Relaxed structures: AlGaB2N4

A uniaxial stress strained AlGaB2N4 along [001]. Positive strain is tensile. Indices refer to the conventional cell of the ordered crystal (Amm2). The atoms and the rest of the lattice relaxed, so that the only stress is the imposed one.

AlGaB2N4 (Amm2), -2% uniaxial strain along [001], relaxed in PBEsol (VASP):
{"group": "Amm2", "cell": {"a": 2.823, "b": 5.639, "c": 8.186}, "sites": [["Al", "2a", 0, 0, 0.501], ["B", "4e", 0.5, 0.2483, 0.25], ["Ga", "2a", 0, 0, 0.9991], ["N", "2b", 0.5, 0, 0.1506], ["N", "2b", 0.5, 0, 0.6455], ["N", "4d", 0, 0.2451, 0.352]]}

AlGaB2N4 (Amm2), -2% uniaxial strain along [001], relaxed in r2SCAN (VASP):
{"group": "Amm2", "cell": {"a": 2.83, "b": 5.656, "c": 8.178}, "sites": [["Al", "2a", 0, 0, 0.5009], ["B", "4e", 0.5, 0.2477, 0.25], ["Ga", "2a", 0, 0, 0.9991], ["N", "2b", 0.5, 0, 0.1503], ["N", "2b", 0.5, 0, 0.644], ["N", "4d", 0, 0.2445, 0.3528]]}

AlGaB2N4 (Amm2), -1% uniaxial strain along [001], relaxed in PBEsol (VASP):
{"group": "Amm2", "cell": {"a": 2.814, "b": 5.621, "c": 8.269}, "sites": [["Al", "2a", 0, 0, 0.5008], ["B", "4e", 0.5, 0.2484, 0.25], ["Ga", "2a", 0, 0, 0.9993], ["N", "2b", 0.5, 0, 0.1506], ["N", "2b", 0.5, 0, 0.6454], ["N", "4d", 0, 0.2452, 0.352]]}

AlGaB2N4 (Amm2), -1% uniaxial strain along [001], relaxed in r2SCAN (VASP):
{"group": "Amm2", "cell": {"a": 2.822, "b": 5.638, "c": 8.262}, "sites": [["Al", "2a", 0, 0, 0.5008], ["B", "4e", 0.5, 0.2479, 0.25], ["Ga", "2a", 0, 0, 0.9993], ["N", "2b", 0.5, 0, 0.1504], ["N", "2b", 0.5, 0, 0.6439], ["N", "4d", 0, 0.2447, 0.3528]]}

AlGaB2N4 (Amm2), +1% uniaxial strain along [001], relaxed in PBEsol (VASP):
{"group": "Amm2", "cell": {"a": 2.797, "b": 5.588, "c": 8.436}, "sites": [["Al", "2a", 0, 0, 0.5006], ["B", "4e", 0.5, 0.2487, 0.25], ["Ga", "2a", 0, 0, 0.9995], ["N", "2b", 0.5, 0, 0.1508], ["N", "2b", 0.5, 0, 0.6452], ["N", "4d", 0, 0.2453, 0.352]]}

AlGaB2N4 (Amm2), +1% uniaxial strain along [001], relaxed in r2SCAN (VASP):
{"group": "Amm2", "cell": {"a": 2.806, "b": 5.605, "c": 8.429}, "sites": [["Al", "2a", 0, 0, 0.5006], ["B", "4e", 0.5, 0.2482, 0.25], ["Ga", "2a", 0, 0, 0.9995], ["N", "2b", 0.5, 0, 0.1505], ["N", "2b", 0.5, 0, 0.6438], ["N", "4d", 0, 0.2448, 0.3528]]}

AlGaB2N4 (Amm2), +2% uniaxial strain along [001], relaxed in PBEsol (VASP):
{"group": "Amm2", "cell": {"a": 2.79, "b": 5.573, "c": 8.52}, "sites": [["Al", "2a", 0, 0, 0.5005], ["B", "4e", 0.5, 0.2488, 0.25], ["Ga", "2a", 0, 0, 0.9996], ["N", "2b", 0.5, 0, 0.1509], ["N", "2b", 0.5, 0, 0.6452], ["N", "4d", 0, 0.2454, 0.3519]]}

AlGaB2N4 (Amm2), +2% uniaxial strain along [001], relaxed in r2SCAN (VASP):
{"group": "Amm2", "cell": {"a": 2.798, "b": 5.59, "c": 8.512}, "sites": [["Al", "2a", 0, 0, 0.5005], ["B", "4e", 0.5, 0.2483, 0.25], ["Ga", "2a", 0, 0, 0.9996], ["N", "2b", 0.5, 0, 0.1506], ["N", "2b", 0.5, 0, 0.6438], ["N", "4d", 0, 0.2449, 0.3528]]}

AlGaB2N4 (Amm2), +2% uniaxial strain along [001], other dimensions held, relaxed in PBEsol (VASP):
{"group": "Amm2", "cell": {"a": 2.805, "b": 5.604, "c": 8.52}, "sites": [["Al", "2a", 0, 0, 0.5005], ["B", "4e", 0.5, 0.2487, 0.25], ["Ga", "2a", 0, 0, 0.9996], ["N", "2b", 0.5, 0, 0.1508], ["N", "2b", 0.5, 0, 0.6451], ["N", "4d", 0, 0.2454, 0.352]]}

AlGaB2N4 (Amm2), +2% uniaxial strain along [001], other dimensions held, relaxed in r2SCAN (VASP):
{"group": "Amm2", "cell": {"a": 2.814, "b": 5.621, "c": 8.512}, "sites": [["Al", "2a", 0, 0, 0.5005], ["B", "4e", 0.5, 0.2481, 0.25], ["Ga", "2a", 0, 0, 0.9995], ["N", "2b", 0.5, 0, 0.1505], ["N", "2b", 0.5, 0, 0.6436], ["N", "4d", 0, 0.2448, 0.3529]]}
